Computed properties of GaAl4P5 (Cm)

The starting structure is that of AlP (F-43m), with 1/5 of the Al replaced by Ga in one ordered arrangement.

The geometry is from PBEsol (VASP, 450 eV cutoff) under symmetry constraints. Single-point runs followed with the hybrid PBE0@PBE (GPAW). Values from the machine-learned potential PET-OMAD-S+D3(BJ) follow a separate relaxation.

Computing times, on virtual CPUs of a shared server
Method | k-points | One run
PBEsol (VASP) | 7×7×7 | not given
rSCAN (GPAW) | 7×7×7 | 9.2 min on 4 CPUs
PBE0@PBE (GPAW) | 4×4×4 | 11 min on 2 CPUs
PET-OMAD-S+D3(BJ) | n/a | under 1 s on 1 CPU
One run is the wall time to compute the 10-atom cell from scratch, at fixed geometry with those k-points, plus any analysis of its bands, orbitals and charges, which differs between methods.

The formation energy's elemental references include orthorhombic P.

Monoclinic, Cm (No. 8), with a = 12.816 Å, b = 3.865 Å, c = 9.465 Å, β = 119.5°
Al 2a (0.9997, 0, 0.999), 2a (0.1999, 0, 0.800), 2a (0.6003, 0, 0.400), 2a (0.8001, 0, 0.201)
P 2a (0.9997, 0, 0.749), 2a (0.2005, 0, 0.550), 2a (0.4003, 0, 0.351), 2a (0.5997, 0, 0.150), 2a (0.7998, 0, 0.950)
Ga 2a (0.4001, 0, 0.600)

Al has 4 P at 2.37 Å; Ga has 4 P at 2.36 Å.

Band gap (eV): PBEsol gives 1.45, PBE0@PBE gives 2.89
Formation energy (eV/atom): PBEsol gives −0.539, PET-OMAD-S+D3(BJ) gives −0.482
Volume per atom (Å³): PBEsol gives 20.40, PET-OMAD-S+D3(BJ) gives 19.88
Bulk modulus (GPa): PET-OMAD-S+D3(BJ) gives 87
Harmonic-mean hole mass (m_e): PBEsol gives 0.32

In PBEsol the gap is indirect; the valence edge is mainly P p; the conduction edge is mainly P s and Al p.

At 0 K, PET-OMAD-S+D3(BJ) finds no imaginary vibration in a supercell of 40 atoms.